Relaxed structures: Zn2SiO5

In Zn2SiO5, one Si atom in 4 was replaced by B or Ga. All runs used one cell of 32 atoms, in which the atoms and the lattice relaxed.

Zn2SiO5 (Imm2), relaxed in r2SCAN:
{"group": "Imm2", "cell": {"a": 7.685, "b": 11.125, "c": 5.079}, "sites": [["O", "2a", 0, 0, 0.6216], ["O", "2b", 0, 0.5, 0.3707], ["O", "4c", 0.1529, 0.5, 0.5384], ["O", "4d", 0, 0.1431, 0.1927], ["O", "8e", 0.1733, 0.1996, 0.6334], ["Si", "4d", 0, 0.1376, 0.5118], ["Zn", "8e", 0.2222, 0.1542, 0.9998]]}

Zn2SiO5 (Imm2), relaxed in PBEsol:
{"group": "Imm2", "cell": {"a": 7.693, "b": 11.118, "c": 5.085}, "sites": [["O", "2a", 0, 0, 0.3753], ["O", "2b", 0, 0.5, 0.6306], ["O", "4c", 0.1527, 0.5, 0.4639], ["O", "4d", 0, 0.1431, 0.808], ["O", "8e", 0.1743, 0.2001, 0.3658], ["Si", "4d", 0, 0.138, 0.4876], ["Zn", "8e", 0.2217, 0.1539, 0.0002]]}

Zn2SiO5 (started in Imm2), relaxed in r2SCAN+D4:
{"group": "Cm", "cell": {"a": 12.203, "b": 7.668, "c": 5.059, "beta": 114.49}, "sites": [["O", "2a", 0.0001, 0.5, 0.8709], ["O", "2a", 0.1426, 0, 0.3343], ["O", "2a", 0.3574, 0.5, 0.0491], ["O", "2a", 0.5, 0.5, 0.6235], ["O", "4b", 0.1995, 0.1737, 0.8323], ["O", "4b", 0.3005, 0.3263, 0.4332], ["O", "4b", 0.5, 0.1528, 0.0397], ["Si", "2a", 0.1375, 0, 0.6492], ["Si", "2a", 0.3625, 0.5, 0.3742], ["Zn", "4b", 0.1539, 0.2225, 0.1537], ["Zn", "4b", 0.3461, 0.2775, 0.8459]]}

B substituting for Si in Zn2SiO5 (Imm2), 1 in 4, spin-polarized, relaxed in r2SCAN:
32
Lattice="-3.8343 -5.4661 2.5048 -3.8343 5.4661 -2.5048 0 -0.0353 -10.0964" pbc="T T T"
O -5.162 3.272 -10.71
O -2.507 3.272 -10.71
Si -3.834 4.023 -10.112
Zn -6.053 1.687 -9.975
Zn -1.615 1.687 -9.975
O -3.834 -0.026 -9.489
O -3.834 3.878 -8.487
O -3.834 -5.402 -5.664
O -5.045 -3.367 -5.662
O -2.623 -3.367 -5.662
O -5.164 3.262 -5.697
O -2.505 3.262 -5.697
O -4.982 -0.036 -5.25
O -2.687 -0.036 -5.25
B -3.834 -4.016 -5.125
Zn -5.943 -1.819 -5.063
Zn -1.726 -1.819 -5.063
Zn -6.078 1.667 -5.134
Zn -1.591 1.667 -5.134
Si -3.834 3.951 -5.094
O -3.834 0.034 -4.447
O -3.834 -3.982 -3.655
O -3.834 3.933 -3.472
O -3.834 -5.466 -0.667
O -5.163 -3.268 -0.734
O -2.506 -3.268 -0.734
O -4.99 0.021 -0.21
O -2.679 0.021 -0.21
Si -3.834 -3.945 -0.099
Zn -6.001 -1.71 0.034
Zn -1.668 -1.71 0.034
O -3.834 -3.878 1.517

B substituting for Si in Zn2SiO5 (Imm2), 1 in 4, spin-polarized, relaxed in PBEsol (doubtful):
32
Lattice="-3.8359 -5.4643 2.5091 -3.8359 5.4643 -2.5091 0 -0.0321 -10.1067" pbc="T T T"
O -5.172 3.271 -10.726
O -2.5 3.271 -10.726
Si -3.836 4.022 -10.125
Zn -6.06 1.691 -9.986
Zn -1.612 1.691 -9.986
O -3.836 -0.02 -9.492
O -3.836 3.873 -8.492
O -3.836 -5.394 -5.676
O -5.048 -3.36 -5.67
O -2.624 -3.36 -5.67
O -5.175 3.257 -5.707
O -2.497 3.257 -5.707
O -4.987 -0.034 -5.25
O -2.685 -0.034 -5.25
B -3.836 -4.012 -5.13
Zn -5.945 -1.813 -5.066
Zn -1.726 -1.813 -5.066
Zn -6.083 1.66 -5.139
Zn -1.589 1.66 -5.139
Si -3.836 3.947 -5.104
O -3.836 0.035 -4.446
O -3.836 -3.978 -3.659
O -3.836 3.938 -3.473
O -3.836 -5.464 -0.683
O -5.173 -3.262 -0.737
O -2.499 -3.262 -0.737
O -4.992 0.023 -0.199
O -2.68 0.023 -0.199
Si -3.836 -3.94 -0.101
Zn -6.007 -1.707 0.034
Zn -1.664 -1.707 0.034
O -3.836 -3.88 1.525

B substituting for Si in Zn2SiO5 (Imm2), 1 in 4, spin-polarized, relaxed in r2SCAN+D4:
32
Lattice="-3.8253 -5.4545 2.4948 -3.8253 5.4545 -2.4948 0 -0.0366 -10.0591" pbc="T T T"
O -5.154 3.264 -10.666
O -2.497 3.264 -10.666
Si -3.825 4.013 -10.074
Zn -6.037 1.676 -9.937
Zn -1.613 1.676 -9.937
O -3.825 -0.026 -9.456
O -3.825 3.874 -8.45
O -3.825 -5.393 -5.654
O -5.156 3.256 -5.673
O -2.495 3.256 -5.673
O -5.036 -3.362 -5.638
O -2.615 -3.362 -5.638
O -4.97 -0.036 -5.235
O -2.68 -0.036 -5.235
B -3.825 -4.011 -5.106
Zn -6.061 1.659 -5.114
Zn -1.589 1.659 -5.114
Si -3.825 3.944 -5.074
Zn -5.927 -1.812 -5.045
Zn -1.724 -1.812 -5.045
O -3.825 0.032 -4.43
O -3.825 -3.984 -3.638
O -3.825 3.932 -3.454
O -3.825 -5.454 -0.676
O -5.154 -3.261 -0.73
O -2.496 -3.261 -0.73
O -4.979 0.022 -0.216
O -2.672 0.022 -0.216
Si -3.825 -3.937 -0.099
Zn -5.984 -1.702 0.035
Zn -1.666 -1.702 0.035
O -3.825 -3.875 1.514

Ga substituting for Si in Zn2SiO5 (Imm2), 1 in 4, spin-polarized, relaxed in r2SCAN:
32
Lattice="-3.8705 -5.5471 2.5331 -3.8705 5.5471 -2.5331 0 -0.0884 -10.3254" pbc="T T T"
O -3.871 5.37 -11.162
O -5.194 3.169 -11.011
O -2.547 3.169 -11.011
Si -3.871 3.927 -10.437
Zn -6.071 1.619 -10.247
Zn -1.67 1.619 -10.247
O -3.871 -0.165 -9.754
O -3.871 4.011 -8.803
O -5.357 -3.348 -5.912
O -2.384 -3.348 -5.912
O -5.198 3.333 -5.84
O -2.543 3.333 -5.84
O -5.023 -0.004 -5.281
O -2.718 -0.004 -5.281
Ga -3.871 -4.117 -5.211
Zn -6.102 -1.772 -5.218
Zn -1.64 -1.772 -5.218
Si -3.871 4.013 -5.195
Zn -6.074 1.773 -5.089
Zn -1.667 1.773 -5.089
O -3.871 -0.06 -4.489
O -3.871 3.895 -3.576
O -3.871 -4.105 -3.401
O -5.204 -3.314 -0.68
O -2.537 -3.314 -0.68
O -3.871 -5.538 -0.628
O -5.031 -0.03 -0.24
O -2.71 -0.03 -0.24
Si -3.871 -4.01 -0.063
Zn -6.085 -1.732 0.02
Zn -1.656 -1.732 0.02
O -3.871 -3.978 1.559

Ga substituting for Si in Zn2SiO5 (Imm2), 1 in 4, spin-polarized, relaxed in PBEsol:
32
Lattice="-3.8731 -5.5428 2.5376 -3.8731 5.5428 -2.5376 0 -0.084 -10.334" pbc="T T T"
O -3.873 5.373 -11.188
O -5.205 3.169 -11.025
O -2.541 3.169 -11.025
Si -3.873 3.929 -10.447
Zn -6.082 1.625 -10.256
Zn -1.664 1.625 -10.256
O -3.873 -0.159 -9.756
O -3.873 4.013 -8.805
O -5.366 -3.34 -5.918
O -2.381 -3.34 -5.918
O -5.21 3.324 -5.85
O -2.536 3.324 -5.85
O -5.029 -0.004 -5.28
O -2.717 -0.004 -5.28
Ga -3.873 -4.107 -5.213
Zn -6.104 -1.762 -5.221
Zn -1.642 -1.762 -5.221
Si -3.873 4.005 -5.206
Zn -6.079 1.764 -5.093
Zn -1.667 1.764 -5.093
O -3.873 -0.058 -4.486
O -3.873 3.896 -3.577
O -3.873 -4.108 -3.399
O -5.215 -3.306 -0.683
O -2.531 -3.306 -0.683
O -3.873 -5.533 -0.644
O -5.033 -0.028 -0.23
O -2.714 -0.028 -0.23
Si -3.873 -4.004 -0.066
Zn -6.095 -1.728 0.021
Zn -1.651 -1.728 0.021
O -3.873 -3.978 1.566

Ga substituting for Si in Zn2SiO5 (Imm2), 1 in 4, spin-polarized, relaxed in r2SCAN+D4:
32
Lattice="-3.8595 -5.5314 2.5202 -3.8595 5.5314 -2.5202 0 -0.096 -10.2897" pbc="T T T"
O -3.86 5.35 -11.132
O -5.184 3.154 -10.966
O -2.535 3.154 -10.966
Si -3.86 3.912 -10.399
Zn -6.054 1.603 -10.207
Zn -1.665 1.603 -10.207
O -3.86 -0.172 -9.725
O -3.86 4.004 -8.768
O -5.349 -3.348 -5.888
O -2.371 -3.348 -5.888
O -5.187 3.321 -5.816
O -2.532 3.321 -5.816
O -5.01 -0.008 -5.266
O -2.709 -0.008 -5.266
Ga -3.86 -4.114 -5.193
Zn -6.082 -1.766 -5.202
Zn -1.637 -1.766 -5.202
Si -3.86 4 -5.176
Zn -6.053 1.759 -5.068
Zn -1.666 1.759 -5.068
O -3.86 -0.067 -4.471
O -3.86 3.886 -3.558
O -3.86 -4.104 -3.387
O -5.193 -3.306 -0.678
O -2.526 -3.306 -0.678
O -3.86 -5.523 -0.64
O -5.017 -0.029 -0.249
O -2.702 -0.029 -0.249
Si -3.86 -4.001 -0.065
Zn -6.067 -1.724 0.019
Zn -1.653 -1.724 0.019
O -3.86 -3.973 1.555
